Ta2Nb2CrWN6 (P-6)

Ta2Nb2CrWN6 was built from TaNbMoN3 (P-6; itself made from TaN by substitution) by replacing 50% of the Mo by W in an ordered pattern, then replacing Mo by Cr.

Method
The geometry is from PBE (Quantum ESPRESSO, 50 Ry cutoff) under symmetry constraints. Values from the machine-learned potential PET-OMat-S follow a separate relaxation.

Computing times, on virtual CPUs of a shared server
Method | k-points | One run
PBE (Quantum ESPRESSO) | 7×7×6 | 2.5 min on 8 CPUs
PET-OMat-S | n/a | under 1 s on 1 CPU
One run is the wall time to compute the 12-atom cell from scratch, at fixed geometry with those k-points, plus any analysis of its bands, orbitals and charges, which differs between methods.

The density of states is a broadened average over interpolated bands, and can be 20% or more from the value at the Fermi level itself. The properties listed below are for a state without spin. A further run found that under PBE a magnetic state lies lower, so the missing moment comes from the set-up and isn't that functional's prediction.

Properties
Property | PBE | PET-OMat-S
Formation energy (eV/atom) | −0.779 | −0.769
Volume per atom (Å³) | 11.03 | 11.11
Bulk modulus (GPa) | n/a | 276
Density of states within 0.4 eV of E_F (states/eV per atom) | 0.51 | n/a

It has no band gap in PBE.

Stability
At 0 K, PET-OMat-S finds no imaginary vibration in a supercell of 48 atoms.

Structure
The crystal is hexagonal, P-6 (No. 174), with a = 5.160 Å, c = 5.741 Å. Its sites are N 6l (0.3969, 0.0080, 0.253); Nb 1c (1/3, 2/3, 0), 1d (1/3, 2/3, 1/2); W 1e (2/3, 1/3, 0); Cr 1f (2/3, 1/3, 1/2); Ta 2g (0, 0, 0.253).